Relaxed structures: K2Ti2O5

Films of K2Ti2O5 with (010) faces were cut to different thicknesses. Each has the bulk's composition, and bare surfaces. The in-plane lattice was held at the bulk's, and all atoms relaxed.

K2Ti2O5 (C2/m), relaxed in HSE06:
{"group": "C2/m", "cell": {"a": 11.364, "b": 3.775, "c": 6.661, "beta": 99.56}, "sites": [["K", "4i", 0.0984, 0.5, 0.3518], ["O", "2a", 0, 0, 0], ["O", "4i", 0.1263, 0, 0.6489], ["O", "4i", 0.1782, 0.5, 0.9863], ["Ti", "4i", 0.1475, 0, 0.9077]]}

The (010) surface of K2Ti2O5 (C2/m), 3.8 Å film, relaxed in HSE06:
18
Lattice="6.6631 0.0232 0 -1.9282 11.2058 0 0 0 14.8836" pbc="T T F"
K 2.089 2.061 5.864
K 2.646 9.168 5.864
O -0.443 2.929 6.179
O 5.178 8.3 6.179
O 0 0 6.929
O 3.994 1.448 7.298
Ti 5.676 1.565 7.298
Ti -0.941 9.664 7.298
O 0.741 9.781 7.298
Ti 0.023 4.061 7.585
O 1.705 4.178 7.586
O 3.03 7.051 7.586
Ti 4.712 7.168 7.585
O -0.964 5.603 7.954
O 6.142 2.697 8.704
O -1.407 8.532 8.704
K 3.61 3.565 9.02
K 1.124 7.664 9.02

The (010) surface of K2Ti2O5 (C2/m), 3.8 Å film, relaxed in PBEsol:
18
Lattice="6.5799 0.0001 0 -1.9428 11.1879 0 0 0 14.8836" pbc="T T F"
K 2.037 2.018 5.901
K 2.6 9.17 5.901
O -0.488 2.915 6.174
O 5.125 8.273 6.174
O 0 0 6.915
Ti 5.592 1.537 7.324
Ti -0.954 9.651 7.324
O 3.897 1.429 7.377
O 0.74 9.759 7.377
O 1.711 4.165 7.507
O 2.926 7.023 7.507
Ti 0.017 4.057 7.559
Ti 4.62 7.131 7.559
O -0.971 5.594 7.968
O 6.096 2.679 8.71
O -1.459 8.509 8.71
K 3.572 3.576 8.982
K 1.065 7.612 8.982

The (010) surface of K2Ti2O5 (C2/m), 3.8 Å film, relaxed in r2SCAN:
18
Lattice="6.6175 0.0071 0 -1.942 11.1994 0 0 0 14.8836" pbc="T T F"
K 2.052 2.01 5.883
K 2.623 9.197 5.883
O -0.489 2.919 6.171
O 5.164 8.288 6.171
O 0 0 6.913
Ti 5.624 1.544 7.325
Ti -0.948 9.663 7.325
O 3.931 1.429 7.375
O 0.744 9.777 7.375
O 1.715 4.177 7.508
O 2.96 7.029 7.508
Ti 0.023 4.063 7.559
Ti 4.653 7.144 7.559
O -0.971 5.6 7.97
O 6.135 2.688 8.712
O -1.46 8.518 8.712
K 3.594 3.597 9.001
K 1.081 7.609 9.001

The (010) surface of K2Ti2O5 (C2/m), 5.7 Å film, relaxed in HSE06:
27
Lattice="6.6631 0.0232 0 -1.9282 11.2058 0 0 0 16.7671" pbc="T T F"
O -0.964 5.603 6.026
K 1.961 1.31 6.533
O 6.049 2.2 6.534
O -1.314 9.029 6.534
K 2.774 9.919 6.533
Ti -0.174 3.991 6.605
O 1.513 4.003 6.611
O 3.222 7.226 6.611
Ti 4.909 7.238 6.605
O 0 0 8.384
O 4.003 1.408 8.384
Ti 5.675 1.712 8.384
O 5.928 3.922 8.384
K 3.348 4.424 8.384
K 1.387 6.805 8.384
O -1.193 7.307 8.384
Ti -0.94 9.517 8.384
O 0.732 9.821 8.384
K 1.961 1.31 10.234
O 6.049 2.2 10.233
Ti -0.174 3.991 10.162
O 1.513 4.003 10.156
O 3.222 7.226 10.156
Ti 4.909 7.238 10.162
O -1.314 9.029 10.233
K 2.774 9.919 10.234
O -0.964 5.603 10.741

The (010) surface of K2Ti2O5 (C2/m), 5.7 Å film, relaxed in PBEsol:
27
Lattice="6.5799 0.0001 0 -1.9428 11.1879 0 0 0 16.7671" pbc="T T F"
O -0.971 5.594 6.037
O 5.951 2.156 6.522
O -1.314 9.032 6.522
K 1.926 1.305 6.558
Ti -0.185 3.971 6.601
O 1.515 3.977 6.617
O 3.122 7.211 6.617
Ti 4.822 7.217 6.601
K 2.711 9.883 6.558
O 0 0 8.384
O 3.905 1.389 8.384
Ti 5.59 1.692 8.384
O 5.847 3.878 8.384
K 3.311 4.431 8.384
K 1.326 6.757 8.384
O -1.21 7.31 8.384
Ti -0.953 9.496 8.384
O 0.732 9.799 8.384
O 1.515 3.977 10.15
O 3.122 7.211 10.15
K 1.926 1.305 10.209
O 5.951 2.156 10.245
Ti -0.185 3.971 10.166
Ti 4.822 7.217 10.166
O -1.314 9.032 10.245
K 2.711 9.883 10.209
O -0.971 5.594 10.73

The (010) surface of K2Ti2O5 (C2/m), 5.7 Å film, relaxed in r2SCAN:
27
Lattice="6.6175 0.0071 0 -1.942 11.1994 0 0 0 16.7671" pbc="T T F"
O -0.971 5.6 6.028
K 1.947 1.284 6.548
O 5.992 2.168 6.52
O -1.317 9.039 6.52
K 2.729 9.922 6.548
Ti -0.176 3.979 6.596
O 1.523 3.99 6.614
O 3.153 7.216 6.614
Ti 4.851 7.227 6.596
O 0 0 8.384
O 3.944 1.386 8.384
Ti 5.626 1.698 8.384
O 5.889 3.896 8.384
K 3.342 4.461 8.384
K 1.333 6.745 8.384
O -1.214 7.31 8.384
Ti -0.95 9.509 8.384
O 0.731 9.821 8.384
K 1.947 1.284 10.219
O 5.992 2.168 10.247
Ti -0.176 3.979 10.171
O 1.523 3.99 10.153
O 3.153 7.216 10.153
Ti 4.851 7.227 10.171
O -1.317 9.039 10.247
K 2.729 9.922 10.219
O -0.971 5.6 10.74

The (010) surface of K2Ti2O5 (C2/m), 7.5 Å film, relaxed in HSE06:
36
Lattice="6.6631 0.0232 0 -1.9282 11.2058 0 0 0 18.6507" pbc="T T F"
O -0.964 5.603 6.255
K 2.068 1.438 6.449
O 6.105 2.291 6.436
O -1.37 8.938 6.436
K 2.667 9.791 6.449
Ti -0.104 4.027 6.768
O 1.588 4.075 6.751
O 3.147 7.154 6.751
Ti 4.839 7.202 6.768
O 0 0 8.065
Ti 5.744 1.681 8.214
Ti -1.009 9.548 8.214
O 4.067 1.421 8.263
O 0.668 9.808 8.263
K 3.472 4.487 8.414
K 1.263 6.742 8.414
O -0.628 3.718 8.533
O 5.363 7.511 8.533
O 6.327 1.908 10.118
O -1.592 9.321 10.118
K 2.227 1.139 10.237
K 2.508 10.09 10.237
Ti -0.045 3.945 10.437
O 1.632 4.205 10.388
O 3.103 7.024 10.388
Ti 4.78 7.284 10.437
O -0.964 5.603 10.586
O 4.111 1.551 11.899
Ti 5.803 1.599 11.883
Ti -1.068 9.63 11.883
O 0.624 9.678 11.899
O -0.406 3.335 12.214
K 3.631 4.188 12.202
K 1.104 7.041 12.202
O 5.141 7.894 12.214
O 0 0 12.396

The (010) surface of K2Ti2O5 (C2/m), 7.5 Å film, relaxed in PBEsol:
36
Lattice="6.5799 0.0001 0 -1.9428 11.1879 0 0 0 18.6507" pbc="T T F"
O -0.971 5.594 6.254
O 6.004 2.248 6.429
O -1.367 8.94 6.429
K 2.031 1.435 6.481
K 2.606 9.753 6.481
Ti -0.117 4.011 6.764
O 1.587 4.05 6.753
O 3.05 7.138 6.753
Ti 4.755 7.177 6.764
O 0 0 8.08
Ti 5.655 1.659 8.216
Ti -1.018 9.529 8.216
O 3.967 1.394 8.277
O 0.67 9.794 8.277
K 3.433 4.496 8.421
K 1.204 6.692 8.421
O -0.632 3.711 8.533
O 5.269 7.477 8.533
O 6.241 1.883 10.118
O -1.604 9.305 10.118
K 2.176 1.098 10.23
K 2.462 10.09 10.23
Ti -0.047 3.935 10.434
O 1.642 4.2 10.373
O 2.995 6.988 10.373
Ti 4.684 7.253 10.434
O -0.971 5.594 10.571
O 4.021 1.544 11.898
Ti 5.726 1.583 11.887
Ti -1.089 9.605 11.887
O 0.616 9.644 11.898
O -0.395 3.346 12.221
K 3.578 4.159 12.17
K 1.059 7.029 12.17
O 5.032 7.842 12.221
O 0 0 12.396

The (010) surface of K2Ti2O5 (C2/m), 7.5 Å film, relaxed in r2SCAN:
36
Lattice="6.6175 0.0071 0 -1.942 11.1994 0 0 0 18.6507" pbc="T T F"
O -0.971 5.6 6.243
O 6.038 2.256 6.424
O -1.363 8.95 6.424
K 2.046 1.408 6.468
K 2.63 9.798 6.468
O 1.593 4.055 6.741
O 3.083 7.151 6.741
Ti -0.111 4.014 6.75
Ti 4.786 7.192 6.75
O 0 0 8.076
Ti 5.69 1.667 8.218
Ti -1.015 9.54 8.218
O 4.004 1.396 8.282
O 0.671 9.811 8.282
K 3.46 4.519 8.416
K 1.216 6.688 8.416
O -0.629 3.718 8.525
O 5.304 7.489 8.525
O 6.275 1.889 10.125
O -1.6 9.318 10.125
K 2.187 1.088 10.234
K 2.489 10.118 10.234
Ti -0.044 3.94 10.433
O 1.642 4.211 10.369
O 3.033 6.995 10.369
Ti 4.719 7.267 10.433
O -0.971 5.6 10.574
O 4.054 1.552 11.909
Ti 5.757 1.592 11.901
Ti -1.082 9.614 11.901
O 0.622 9.655 11.909
O -0.392 3.351 12.227
K 3.601 4.198 12.183
K 1.075 7.008 12.183
O 5.067 7.856 12.227
O 0 0 12.408
